Pt4Pd4ZnAg (C2/m)

This crystal was derived from Pt2Pd2Zn (Immm) by replacing 50% of the Zn by Ag in an ordered pattern.

The geometry is from r2SCAN (500 eV cutoff) under symmetry constraints. Values from the hybrid HSE06, PBEsol and the machine-learned potential PET-MAD-S 1.6 follow a separate relaxation.

Computing times, on virtual CPUs of a shared Intel Xeon server
Method | k-points | One run
r2SCAN | 7×7×7 | 4 min on 1 CPU
PBEsol | 7×7×7 | 3 min on 1 CPU
r2SCAN+SOC | 7×7×7 | 2.2 min on 6 CPUs
HSE06 | 7×7×7 | 1.8 min on 12 CPUs
PET-MAD-S 1.6 | n/a | under 1 s on 1 CPU
One run is the wall time to compute the 10-atom cell from scratch, at fixed geometry with those k-points, plus any analysis of its bands, orbitals and charges, which differs between methods.

HSE06 tends to make a metal's bands too wide and its moments too large, so a GGA is often nearer to measurement. The density of states is a broadened average over interpolated bands, and can be 20% or more from the value at the Fermi level itself.

The crystal is monoclinic (C2/m). Its primitive cell in POSCAR format:
Pt4Pd4ZnAg
1.0
2.7689 3.9745 0
-2.7678 3.9736 0
-1.3844 -1.9872 6.8642
Ag Zn Pd Pt
1 1 4 4
Direct
0 0 0
0.5 0.5 0
0.6987 0.5 0.3974
0.2021 0 0.4042
0.7979 0 0.5958
0.3013 0.5 0.6026
0.9005 0.5 0.801
0.401 0 0.802
0.599 0 0.198
0.0995 0.5 0.199

Property | r2SCAN | HSE06 | PBEsol | PET-MAD-S 1.6
Formation energy (eV/atom) | −0.133 | −0.167 | −0.111 | −0.127
Volume per atom (Å³) | 15.10 | 15.11 | 14.78 | 15.14
Bulk modulus (GPa) | n/a | n/a | 218 | 179
Density of states within 0.4 eV of E_F (states/eV per atom) | 1.13 | 0.80 | 1.19 | n/a
Shear modulus (GPa) | n/a | n/a | 60 | 43
Debye temperature from elasticity (K) | n/a | n/a | 269 | 229

It has no band gap in r2SCAN, and the states at the Fermi level are mainly Pd d and Pt d. It has none in HSE06 either.

At 0 K, r2SCAN finds no imaginary vibration at the zone centre.